Computed properties of NbFeAs (F-43m)

NbFeAs was built from NbFeSb (F-43m) by replacing Sb by As.

Method
Structure relaxed by PBEsol in the program VASP. Also run on that structure: the hybrid HSE03 (VASP). Relaxed separately: LDA (ABINIT).

Computing times, on virtual CPUs of a shared Intel Xeon server
Method | k-points | One run
PBEsol (VASP) | 8×8×8 | not given
LDA (ABINIT) | 8×8×8 | 1.9 min on 2 CPUs
HSE03 (VASP) | 5×5×5 | not given
One run is the wall time to compute the 3-atom cell from scratch, at fixed geometry with those k-points, plus any analysis of its bands, orbitals and charges, which differs between methods.

The properties listed below are for a state with no moment on Fe. The thermal expansion is from quasi-harmonic theory to first order, for the perfect crystal. Against 85 measured crystals, PBEsol's mean coefficient was typically 8% off in insulators and 12% in metals, mostly too low, and one time in ten a quarter off or more. The phonons were computed in supercells, with k-meshes of their own. The heat capacity is that of harmonic phonons and any free electrons at the static lattice, with the work of expansion. Against 97 measured crystals, PBEsol's heat capacity was typically 1.5% off, and one time in ten 5% or more.

Structure
Cubic, F-43m (No. 216), with a = 5.633 Å
Fe 4c (1/4, 1/4, 1/4)
Nb 4a (0, 0, 0)
As 4b (0, 0, 1/2)

Properties
Property | Method and value
Band gap (eV) | PBEsol gives 0.56, HSE03 gives 1.20, LDA gives 0.53
Formation energy (eV/atom) | PBEsol gives −0.601
Volume per atom (Å³) | PBEsol gives 14.90, LDA gives 14.58
Mean linear thermal expansion coefficient at 300 K (10⁻⁶/K) | PBEsol gives 6.38
Heat capacity at constant pressure at 300 K (J/(K·mol of atoms)) | PBEsol gives 22.6

In PBEsol the gap is indirect; the valence edge is mainly Fe d; the conduction edge is mainly Nb d.

Stability
At 0 K, PBEsol finds no imaginary vibration at the zone centre.